Relaxed structures: SnC2N2S2

In SnC2N2S2, every S atom was replaced by O, Se or Te. Each began in the structure of SnC2N2S2, and the atoms and the lattice relaxed within its symmetry.

SnC2N2O2 (P-1), relaxed in r2SCAN+rVV10:
{"group": "P-1", "cell": {"a": 4.143, "b": 5.321, "c": 9.694, "alpha": 99.59, "beta": 91.1, "gamma": 90.03}, "sites": [["C", "2i", 0.2264, 0.2707, 0.5313], ["C", "2i", 0.2478, 0.6405, 0.1209], ["N", "2i", 0.2488, 0.4189, 0.1264], ["N", "2i", 0.2493, 0.2237, 0.4072], ["O", "2i", 0.2113, 0.3185, 0.6563], ["O", "2i", 0.2557, 0.8626, 0.1114], ["Sn", "2i", 0.0955, 0.8017, 0.772]]}

SnC2N2O2 (P-1), relaxed in rVV10:
{"group": "P-1", "cell": {"a": 3.974, "b": 5.383, "c": 9.869, "alpha": 81.23, "beta": 88.99, "gamma": 89.73}, "sites": [["C", "2i", 0.2368, 0.2661, 0.4691], ["C", "2i", 0.249, 0.6454, 0.881], ["N", "2i", 0.2532, 0.4262, 0.8704], ["N", "2i", 0.2564, 0.2233, 0.5919], ["O", "2i", 0.2243, 0.3097, 0.345], ["O", "2i", 0.2533, 0.8654, 0.8949], ["Sn", "2i", 0.138, 0.7937, 0.2302]]}

SnC2N2Se2 (P-1), relaxed in rVV10 (doubtful: two programs disagree under rVV10):
{"group": "P-1", "cell": {"a": 5.069, "b": 5.867, "c": 10.344, "alpha": 99.56, "beta": 97.4, "gamma": 92.74}, "sites": [["C", "2i", 0.189, 0.7502, 0.4996], ["C", "2i", 0.1893, 0.423, 0.8734], ["N", "2i", 0.0639, 0.7751, 0.5887], ["N", "2i", 0.1437, 0.61, 0.8532], ["Se", "2i", 0.2686, 0.1373, 0.9044], ["Se", "2i", 0.3921, 0.7202, 0.3675], ["Sn", "2i", 0.1916, 0.1741, 0.2455]]}

SnC2N2Te2 (P-1), relaxed in rVV10:
{"group": "P-1", "cell": {"a": 5.302, "b": 6.107, "c": 10.861, "alpha": 98.74, "beta": 96.51, "gamma": 93.18}, "sites": [["C", "2i", 0.1707, 0.7521, 0.5089], ["C", "2i", 0.1905, 0.4609, 0.8712], ["N", "2i", 0.0479, 0.7816, 0.5924], ["N", "2i", 0.1463, 0.6408, 0.8537], ["Sn", "2i", 0.2017, 0.1476, 0.2481], ["Te", "2i", 0.2665, 0.1451, 0.8993], ["Te", "2i", 0.3972, 0.7197, 0.3669]]}

SnC2N2Se2 (P-1), held on the lattice of SnC2N2S2, relaxed in r2SCAN+rVV10 (doubtful: two programs disagree under rVV10):
{"group": "P-1", "cell": {"a": 4.823, "b": 5.679, "c": 10.229, "alpha": 100.22, "beta": 96.87, "gamma": 93.62}, "sites": [["C", "2i", 0.1859, 0.4292, 0.8728], ["C", "2i", 0.1909, 0.7504, 0.5008], ["N", "2i", 0.0618, 0.7775, 0.5912], ["N", "2i", 0.1388, 0.6176, 0.8486], ["Se", "2i", 0.2678, 0.1437, 0.9061], ["Se", "2i", 0.4002, 0.7184, 0.3687], ["Sn", "2i", 0.2021, 0.1788, 0.2457]]}

SnC2N2Se2 (P-1), held on the lattice of SnC2N2S2, relaxed in rVV10 (doubtful: two programs disagree under rVV10):
{"group": "P-1", "cell": {"a": 4.76, "b": 5.735, "c": 10.305, "alpha": 99.72, "beta": 96.68, "gamma": 92.57}, "sites": [["C", "2i", 0.1918, 0.7503, 0.4984], ["C", "2i", 0.1936, 0.4312, 0.8753], ["N", "2i", 0.0613, 0.7773, 0.5893], ["N", "2i", 0.1539, 0.6219, 0.8519], ["Se", "2i", 0.262, 0.1384, 0.9078], ["Se", "2i", 0.4069, 0.7177, 0.3645], ["Sn", "2i", 0.2213, 0.1707, 0.2455]]}
